Monoclinic ZrTiZn10 from first principles

This crystal was built from TiZn5 (Cmmm) by replacing 50% of the Ti by Zr in an ordered pattern.

How was it computed?
r2SCAN: meta-GGA DFT, gave the structure
HSE06: hybrid DFT, relaxed for itself
PBEsol: plane-wave DFT, relaxed for itself

Computing times, on virtual CPUs of a shared AMD EPYC server
Method | k-points | One run
r2SCAN | 6×6×5 | 79 s on 1 CPU
PBEsol | 6×6×5 | 54 s on 1 CPU
r2SCAN+D3(BJ)-ATM | 6×6×5 | 59 s on 1 CPU
HSE06 | 6×6×5 | 84 s on 6 CPUs
HISS | 6×6×5 | 96 s on 6 CPUs
PBEsol+DMFT (w2dynamics) | 6×6×6 | not given
One run is the wall time to compute the 12-atom cell from scratch, at fixed geometry with those k-points, plus any analysis of its bands, orbitals and charges, which differs between methods. DMFT's k-points and times are for primitive cells, which can have fewer atoms, and one run covers its bands and all the iterations of its loop.

HSE06 tends to make a metal's bands too wide and its moments too large, so a GGA is often nearer to measurement. The density of states is a broadened average over interpolated bands, and can be 20% or more from the value at the Fermi level itself.

Where are the atoms?
The crystal is monoclinic (C2/m). Its primitive cell in POSCAR format:
ZrTiZn10
1.0
3.982 0.006 4.0652
-3.982 -0.006 4.0652
1.9825 -5.5778 0
Zr Ti Zn
1 1 10
Direct
0 0 0
0.5 0.5 0
0.5 0 0
0 0.5 0
0.1638 0.8362 0.3653
0.6568 0.3432 0.3489
0.3432 0.6568 0.6511
0.8362 0.1638 0.6347
0.3401 0.1743 0.6702
0.8257 0.6599 0.6702
0.6599 0.8257 0.3298
0.1743 0.3401 0.3298

What does the calculation predict?
Property | r2SCAN | HSE06 | PBEsol
Formation energy (eV/atom) | −0.157 | −0.133 | −0.153
Volume per atom (Å³) | 15.06 | 15.60 | 14.78
Bulk modulus (GPa) | n/a | 90 | 105
Density of states within 0.4 eV of E_F (states/eV per atom) | 0.40 | 0.35 | 0.42
Shear modulus (GPa) | n/a | 51 | 54
Debye temperature from elasticity (K) | n/a | 357 | 363

It has no band gap in r2SCAN, and the states at the Fermi level are mainly Ti d, Zr d and Zn p. It has none in HSE06 or HISS either. Dynamical mean-field theory (PBEsol+DMFT in w2dynamics; U = 3.7 eV and J = 0.57 eV on Ti d) describes the paramagnet at 600 K. Such results depend on U and J. The paramagnet is a Fermi liquid. It has a mass enhancement of 1.2 and no large unscreened d moment.

What is known of its stability?
At 0 K, r2SCAN finds no imaginary vibration at the zone centre. Its r2SCAN energy of mixing from TiZn5 and ZrZn5 in the Cmmm structure is +7 meV/atom.